Crystal record: Zn2Pb2SSe2Te (Amm2)

Zn2Pb2SSe2Te was built from Cd4SSe2Te (Amm2; itself made from CdSe by substitution) by replacing 50% of the Cd by Zn in an ordered pattern, then replacing Cd by Pb.

The geometry is from HSE06 (VASP, 450 eV cutoff) under symmetry constraints. Values from r2SCAN (VASP) and the machine-learned potential MACE-MPA-0 follow a separate relaxation.

Computing times, on virtual CPUs of a shared Intel Xeon server
Method | k-points | One run
HSE06 (VASP) | 3×2×2 | 5.6 min on 2 CPUs
r2SCAN (VASP) | 6×4×4 | 3.7 min on 4 CPUs
MS2 (VASP) | 6×4×4 | 5.7 min on 2 CPUs
v2-sregTM (VASP) | 6×4×4 | 4.3 min on 2 CPUs
B1WC (VASP) | 4×2×2 | 1.9 min on 8 CPUs
MACE-MPA-0 | n/a | under 1 s on 1 CPU
One run is the wall time to compute the 8-atom cell from scratch, at fixed geometry with those k-points, plus any analysis of its bands, orbitals and charges, which differs between methods. Semilocal runs correct the energies, forces and stresses of HSE06 (VASP) for a coarse k-mesh, and a single run's time leaves them out.

A machine-learned potential finds that this structure, once disturbed, distorts and gains at least 42 meV per atom. Spin-orbit coupling is left out of the properties listed below, though the crystal holds Pb and Te. The formation energy's elemental references include the S8 molecule. Optical values are for the mean permittivity over polarisations, from direct transitions, broadened by 0.1 eV or more, and lack excitons, local fields and phonons. They have a k-mesh of their own (10×6×6), which can leave them a few per cent off. For HSE06 they come from its own bands, often on a coarser mesh. The onset of absorption is not the band gap. In tests on known crystals, it was typically 23% too low in PBEsol and 8% too low in r2SCAN, but 9% too high with the hybrid HSE06. The HSE06 k-mesh is coarse, which can put its gap about 0.1 eV off.

Method | Band gap (eV) | Formation energy (eV/atom) | Volume per atom (Å³) | Onset of strong absorption (10 per μm), in eV
HSE06 | 1.10 | −0.490 | 30.47 | 2.17
r2SCAN | 0.69 | −0.513 | 30.10 | 1.79
MACE-MPA-0 | n/a | −0.436 | 31.06 | n/a

In HSE06 the gap is indirect. LDA in the program GPAW disagrees on the band gap, giving 0.34 eV. PBEsol in the program VASP disagrees on the band gap, giving 0.37 eV.

At 0 K, MACE-MPA-0 finds it unstable against strain.

data_Zn2Pb2SSe2Te
_symmetry_space_group_name_H-M 'Amm2'
_symmetry_Int_Tables_number 38
_cell_length_a 4.291
_cell_length_b 8.485
_cell_length_c 13.391
_cell_angle_alpha 90
_cell_angle_beta 90
_cell_angle_gamma 90
loop_
_atom_site_label
_atom_site_fract_x
_atom_site_fract_y
_atom_site_fract_z
S1 0.5 0 0.9242
Se1 0 0.253 0.1013
Zn1 0 0 0.0018
Zn2 0 0 0.5008
Pb1 0.5 0.2933 0.2459
Te1 0.5 0 0.3788